Na3AgTe4O14 (C2/m)

Na3AgTe4O14 was modelled from Ag2Te2O7 (Imma) by replacing 75% of the Ag by Na in an ordered pattern.

Structure relaxed by r2SCAN in the program VASP. Also run on that structure: the hybrid HSE06 (VASP). Relaxed separately: the machine-learned potential SevenNet-0.

Computing times, on virtual CPUs of a shared Intel Xeon server
Method | k-points | One run
r2SCAN (VASP) | 6×6×6 | not given
r2SCAN (GPAW) | 6×6×6 | 35 min on 8 CPUs
HSE06 (VASP) | 6×6×6 | not given
SevenNet-0 | n/a | under 1 s on 1 CPU
One run is the wall time to compute the 22-atom cell from scratch, at fixed geometry with those k-points, plus any analysis of its bands, orbitals and charges, which differs between methods. HSE06 (VASP) takes its exact exchange from every second k-point along each axis.

Spin-orbit coupling is left out of the properties listed below, though the crystal holds Te.

The crystal is monoclinic (C2/m). Its primitive cell in POSCAR format:
Na3AgTe4O14
1.0
-5.0488 -3.6202 3.7586
5.0488 3.6118 3.7508
-5.0488 3.6202 -3.7586
O Na Ag Te
14 3 1 4
Direct
0.0899 0.84 0.2501
0.9101 0.16 0.7499
0.3649 0.2817 0.082
0.6351 0.7183 0.918
0.6998 0.2817 0.4168
0.3002 0.7183 0.5832
0.6914 0.7789 0.326
0.3086 0.2211 0.674
0.9495 0.3631 0.1727
0.0505 0.6369 0.8273
0.3097 0.6369 0.0865
0.6903 0.3631 0.9135
0.047 0.2211 0.4124
0.953 0.7789 0.5876
0 0 0
0.5 0 0.5
0.5 0 0
0.5 0.5 0.5
0.5 0.5 0
0 0.5 0.5
0 0 0.5
0 0.5 0

Na has 8 O at 2.28 to 2.80 Å; Ag has 8 O at 2.49 to 2.77 Å; Te has 6 O at 1.83 to 2.00 Å.

Method | Band gap (eV) | Formation energy (eV/atom) | Volume per atom (Å³) | Bulk modulus (GPa)
r2SCAN | 0.07 | −1.301 | 12.46 | n/a
HSE06 | 1.15 | n/a | n/a | n/a
SevenNet-0 | n/a | −1.152 | 13.10 | 92

The r2SCAN gap is so narrow that the bands may be crossed or inverted.

At 0 K, SevenNet-0 finds no imaginary vibration at the zone centre.